Relaxed structures: Al4TeSe2S

One point defect at a time was put into Al4TeSe2S: S vacancy; Te vacancy. The perfect cell has 32 atoms. Its lattice was held, and the atoms relaxed.

A neutral S vacancy in Al4TeSe2S (P3m1), 32-atom cell, relaxed in PBE+D3(BJ) (VASP):
{"group": "P3m1", "cell": {"a": 7.54, "c": 16.349}, "sites": [["Al", "1a", 0, 0, 0.6684], ["Al", "1a", 0, 0, 0.8249], ["Al", "1c", "2/3", "1/3", 0.1658], ["Al", "1c", "2/3", "1/3", 0.3221], ["Al", "3d", 0.0014, 0.5007, 0.6693], ["Al", "3d", 0.002, 0.501, 0.8258], ["Al", "3d", 0.1582, 0.3163, 0.1657], ["Al", "3d", 0.1641, 0.3283, 0.3237], ["S", "3d", 0.0016, 0.5008, 0.1105], ["Se", "1a", 0, 0, 0.398], ["Se", "1c", "2/3", "1/3", 0.5994], ["Se", "3d", 0.0002, 0.5001, 0.3928], ["Se", "3d", 0.1668, 0.3336, 0.5979], ["Te", "1c", "2/3", "1/3", 0.9116], ["Te", "3d", 0.1659, 0.3318, 0.9137]]}

A neutral Te vacancy in Al4TeSe2S (P3m1), 32-atom cell, relaxed in PBE+D3(BJ) (VASP):
{"group": "P3m1", "cell": {"a": 7.54, "c": 16.349}, "sites": [["Al", "1a", 0, 0, 0.1693], ["Al", "1a", 0, 0, 0.3261], ["Al", "1b", "1/3", "2/3", 0.6687], ["Al", "1b", "1/3", "2/3", 0.8231], ["Al", "3d", 0.0001, 0.5, 0.168], ["Al", "3d", 0.2753, 0.1377, 0.8266], ["Al", "3d", 0.3194, 0.1597, 0.6694], ["Al", "3d", 0.5002, 0.0003, 0.325], ["S", "1b", "1/3", "2/3", 0.1097], ["S", "3d", 0.332, 0.166, 0.1094], ["Se", "1a", 0, 0, 0.5889], ["Se", "1b", "1/3", "2/3", 0.3957], ["Se", "3d", 0.3341, 0.1671, 0.396], ["Se", "3d", 0.5019, 0.0038, 0.602], ["Te", "3d", 0.502, 0.0041, 0.9064]]}
